Relaxed structures: LiTaO3

Biaxial strain was applied to LiTaO3 in the (0001) plane. Positive strain is tensile. The atoms and the rest of the lattice relaxed, so that the only stress is the imposed one.

LiTaO3 (R3c), -2.4% biaxial strain in the (0001) plane, relaxed in PBE (VASP):
{"group": "R3c", "cell": {"a": 5.068, "c": 14.136}, "sites": [["Li", "6a", 0, 0, 0.2847], ["O", "18b", 0.0411, 0.3444, 0.0682], ["Ta", "6a", 0, 0, 0.4989]]}

LiTaO3 (R3c), -1.2% biaxial strain in the (0001) plane, relaxed in PBE (VASP):
{"group": "R3c", "cell": {"a": 5.131, "c": 14.029}, "sites": [["Li", "6a", 0, 0, 0.217], ["O", "18b", 0.0102, 0.3783, 0.2647], ["Ta", "6a", 0, 0, 0.0009]]}

LiTaO3 (R3c), +1.2% biaxial strain in the (0001) plane, relaxed in PBE (VASP):
{"group": "R3c", "cell": {"a": 5.255, "c": 13.83}, "sites": [["Li", "6a", 0, 0, 0.2806], ["O", "18b", 0.0536, 0.3421, 0.0693], ["Ta", "6a", 0, 0, 0.4996]]}

LiTaO3 (R3c), +2.4% biaxial strain in the (0001) plane, relaxed in PBE (VASP):
{"group": "R3c", "cell": {"a": 5.318, "c": 13.744}, "sites": [["Li", "6a", 0, 0, 0.2197], ["O", "18b", 0.0083, 0.392, 0.264], ["Ta", "6a", 0, 0, 0.0002]]}

LiTaO3 (R3c), +2.4% biaxial strain in the (0001) plane, other dimensions held, relaxed in PBE (VASP):
{"group": "R3c", "cell": {"a": 5.318, "c": 13.926}, "sites": [["Li", "6a", 0, 0, 0.2177], ["O", "18b", 0.0081, 0.3942, 0.2646], ["Ta", "6a", 0, 0, 0.0002]]}
